Relaxed structures: Nb2Mo2CN3

Hydrostatic pressure was applied to Nb2Mo2CN3. The atoms and the lattice relaxed at each pressure.

Nb2Mo2CN3 (P3m1), relaxed in optB88-vdW (CP2K):
{"group": "P3m1", "cell": {"a": 2.942, "c": 11.591}, "sites": [["C", "1a", 0, 0, 0.8737], ["Mo", "1b", "1/3", "2/3", 0.2537], ["Mo", "1b", "1/3", "2/3", 0.4988], ["N", "1a", 0, 0, 0.6173], ["N", "1c", "2/3", "1/3", 0.1381], ["N", "1c", "2/3", "1/3", 0.3701], ["Nb", "1b", "1/3", "2/3", 0.0002], ["Nb", "1b", "1/3", "2/3", 0.7481]]}

Nb2Mo2CN3 (P3m1), at 1.5 GPa, relaxed in r2SCAN (VASP):
{"group": "P3m1", "cell": {"a": 2.917, "c": 11.487}, "sites": [["C", "1a", 0, 0, 0.874], ["Mo", "1b", "1/3", "2/3", 0.2537], ["Mo", "1b", "1/3", "2/3", 0.4989], ["N", "1a", 0, 0, 0.6173], ["N", "1c", "2/3", "1/3", 0.1381], ["N", "1c", "2/3", "1/3", 0.3695], ["Nb", "1b", "1/3", "2/3", 0.0002], ["Nb", "1b", "1/3", "2/3", 0.7483]]}

Nb2Mo2CN3 (P3m1), at 1.5 GPa, relaxed in PBEsol (Quantum ESPRESSO):
{"group": "P3m1", "cell": {"a": 2.893, "c": 11.408}, "sites": [["C", "1a", 0, 0, 0.8737], ["Mo", "1b", "1/3", "2/3", 0.2537], ["Mo", "1b", "1/3", "2/3", 0.4984], ["N", "1a", 0, 0, 0.6174], ["N", "1c", "2/3", "1/3", 0.1379], ["N", "1c", "2/3", "1/3", 0.3704], ["Nb", "1b", "1/3", "2/3", 0.0008], ["Nb", "1b", "1/3", "2/3", 0.7476]]}

Nb2Mo2CN3 (P3m1), at 3 GPa, relaxed in r2SCAN (VASP):
{"group": "P3m1", "cell": {"a": 2.912, "c": 11.473}, "sites": [["C", "1a", 0, 0, 0.874], ["Mo", "1b", "1/3", "2/3", 0.2537], ["Mo", "1b", "1/3", "2/3", 0.4989], ["N", "1a", 0, 0, 0.6173], ["N", "1c", "2/3", "1/3", 0.138], ["N", "1c", "2/3", "1/3", 0.3695], ["Nb", "1b", "1/3", "2/3", 0.0003], ["Nb", "1b", "1/3", "2/3", 0.7483]]}

Nb2Mo2CN3 (P3m1), at 3 GPa, relaxed in PBEsol (Quantum ESPRESSO):
{"group": "P3m1", "cell": {"a": 2.888, "c": 11.395}, "sites": [["C", "1a", 0, 0, 0.8737], ["Mo", "1b", "1/3", "2/3", 0.2537], ["Mo", "1b", "1/3", "2/3", 0.4984], ["N", "1a", 0, 0, 0.6174], ["N", "1c", "2/3", "1/3", 0.1378], ["N", "1c", "2/3", "1/3", 0.3704], ["Nb", "1b", "1/3", "2/3", 0.0008], ["Nb", "1b", "1/3", "2/3", 0.7476]]}

Nb2Mo2CN3 (P3m1), at 4.5 GPa, relaxed in r2SCAN (VASP):
{"group": "P3m1", "cell": {"a": 2.907, "c": 11.461}, "sites": [["C", "1a", 0, 0, 0.874], ["Mo", "1b", "1/3", "2/3", 0.2536], ["Mo", "1b", "1/3", "2/3", 0.4989], ["N", "1a", 0, 0, 0.6174], ["N", "1c", "2/3", "1/3", 0.1379], ["N", "1c", "2/3", "1/3", 0.3696], ["Nb", "1b", "1/3", "2/3", 0.0003], ["Nb", "1b", "1/3", "2/3", 0.7483]]}

Nb2Mo2CN3 (P3m1), at 4.5 GPa, relaxed in PBEsol (Quantum ESPRESSO):
{"group": "P3m1", "cell": {"a": 2.884, "c": 11.383}, "sites": [["C", "1a", 0, 0, 0.8737], ["Mo", "1b", "1/3", "2/3", 0.2537], ["Mo", "1b", "1/3", "2/3", 0.4984], ["N", "1a", 0, 0, 0.6175], ["N", "1c", "2/3", "1/3", 0.1377], ["N", "1c", "2/3", "1/3", 0.3705], ["Nb", "1b", "1/3", "2/3", 0.0009], ["Nb", "1b", "1/3", "2/3", 0.7476]]}

Nb2Mo2CN3 (P3m1), at 6 GPa, relaxed in r2SCAN (VASP):
{"group": "P3m1", "cell": {"a": 2.903, "c": 11.448}, "sites": [["C", "1a", 0, 0, 0.874], ["Mo", "1b", "1/3", "2/3", 0.2536], ["Mo", "1b", "1/3", "2/3", 0.4989], ["N", "1a", 0, 0, 0.6175], ["N", "1c", "2/3", "1/3", 0.1378], ["N", "1c", "2/3", "1/3", 0.3697], ["Nb", "1b", "1/3", "2/3", 0.0003], ["Nb", "1b", "1/3", "2/3", 0.7483]]}

Nb2Mo2CN3 (P3m1), at 6 GPa, relaxed in PBEsol (Quantum ESPRESSO):
{"group": "P3m1", "cell": {"a": 2.88, "c": 11.371}, "sites": [["C", "1a", 0, 0, 0.8737], ["Mo", "1b", "1/3", "2/3", 0.2537], ["Mo", "1b", "1/3", "2/3", 0.4984], ["N", "1a", 0, 0, 0.6175], ["N", "1c", "2/3", "1/3", 0.1377], ["N", "1c", "2/3", "1/3", 0.3705], ["Nb", "1b", "1/3", "2/3", 0.0009], ["Nb", "1b", "1/3", "2/3", 0.7476]]}

Nb2Mo2CN3 (P3m1), at 6 GPa, relaxed in optB88-vdW (CP2K):
{"group": "P3m1", "cell": {"a": 2.922, "c": 11.534}, "sites": [["C", "1a", 0, 0, 0.8736], ["Mo", "1b", "1/3", "2/3", 0.2536], ["Mo", "1b", "1/3", "2/3", 0.4987], ["N", "1a", 0, 0, 0.6175], ["N", "1c", "2/3", "1/3", 0.1378], ["N", "1c", "2/3", "1/3", 0.3703], ["Nb", "1b", "1/3", "2/3", 0.0003], ["Nb", "1b", "1/3", "2/3", 0.748]]}
